Relaxed structures: ScRh3B

The amount of C in ScRh3B was varied, by putting it in place of one B atom in cells of 40 and 20 atoms. In each cell the atoms and the lattice relaxed.

C substituting for B in ScRh3B (Pm-3m), 12.5% C, relaxed in PBEsol (VASP):
{"group": "Pm-3m", "cell": {"a": 8.137}, "sites": [["B", "1b", 0.5, 0.5, 0.5], ["B", "3c", 0, 0.5, 0.5], ["B", "3d", 0, 0, 0.5], ["C", "1a", 0, 0, 0], ["Rh", "6e", 0, 0, 0.2468], ["Rh", "6f", 0.2499, 0.5, 0.5], ["Rh", "12h", 0, 0.2496, 0.5], ["Sc", "8g", 0.2516, 0.2516, 0.2516]]}

C substituting for B in ScRh3B (Pm-3m), 25% C, relaxed in PBEsol (VASP):
{"group": "Im-3m", "cell": {"a": 8.131}, "sites": [["B", "6b", 0, 0, 0.5], ["C", "2a", 0, 0, 0], ["Rh", "12d", 0, 0.25, 0.5], ["Rh", "12e", 0, 0, 0.2469], ["Sc", "8c", 0.25, 0.25, 0.25]]}

C substituting for B in ScRh3B (Pm-3m), 25% C, relaxed in LDA (Quantum ESPRESSO):
{"group": "Im-3m", "cell": {"a": 8.072}, "sites": [["B", "6b", 0, 0, 0.5], ["C", "2a", 0, 0, 0], ["Rh", "12d", 0, 0.25, 0.5], ["Rh", "12e", 0, 0, 0.247], ["Sc", "8c", 0.25, 0.25, 0.25]]}
